Computed properties of PbSn2ZnTe4 (P2/m)

This crystal was modelled from PbSn2HgSe4 (P2/m) by replacing Hg by Zn, then replacing Se by Te.

Method
Structure relaxed by r2SCAN in the program VASP. Relaxed separately: PBEsol (VASP) and the machine-learned potential PET-OMat-S.

Computing times, on virtual CPUs of a shared Intel Xeon server
Method | k-points | One run
r2SCAN (VASP) | 5×8×5 | 4.8 min on 8 CPUs
PBEsol (VASP) | 5×8×5 | 5.4 min on 1 CPU
HSE06 (VASP) | 6×8×6 | 87 min on 16 CPUs
PET-OMat-S | n/a | under 1 s on 1 CPU
One run is the wall time to compute the 8-atom cell from scratch, at fixed geometry with those k-points, plus any analysis of its bands, orbitals and charges, which differs between methods. HSE06 (VASP) takes its exact exchange from every second k-point along each axis.

A machine-learned potential finds that this structure, once disturbed, distorts and gains at least 33 meV per atom. The density of states is a broadened average over interpolated bands, and can be 20% or more from the value at the Fermi level itself.

Structure
The crystal is monoclinic, P2/m (No. 10), with a = 7.617 Å, b = 4.439 Å, c = 7.703 Å, β = 109.3°. Its sites are Te 2m (0.235, 0, 0.730), 2n (0.244, 1/2, 0.267); Sn 1e (1/2, 1/2, 0), 1g (1/2, 0, 1/2); Zn 1f (0, 1/2, 1/2); Pb 1a (0, 0, 0).

Properties
Formation energy (eV/atom): r2SCAN gives −0.272, PBEsol gives −0.236, PET-OMat-S gives −0.265
Volume per atom (Å³): r2SCAN gives 30.73, PBEsol gives 29.52, PET-OMat-S gives 31.33
Bulk modulus (GPa): PET-OMat-S gives 39
Density of states at E_F (states/eV per atom): r2SCAN gives 0.16, PBEsol gives 0.20

It has no band gap in r2SCAN. It has none in HSE06 either.

Stability
At 0 K, PET-OMat-S finds it unstable, with imaginary vibration at the zone centre (down to 59i cm⁻¹).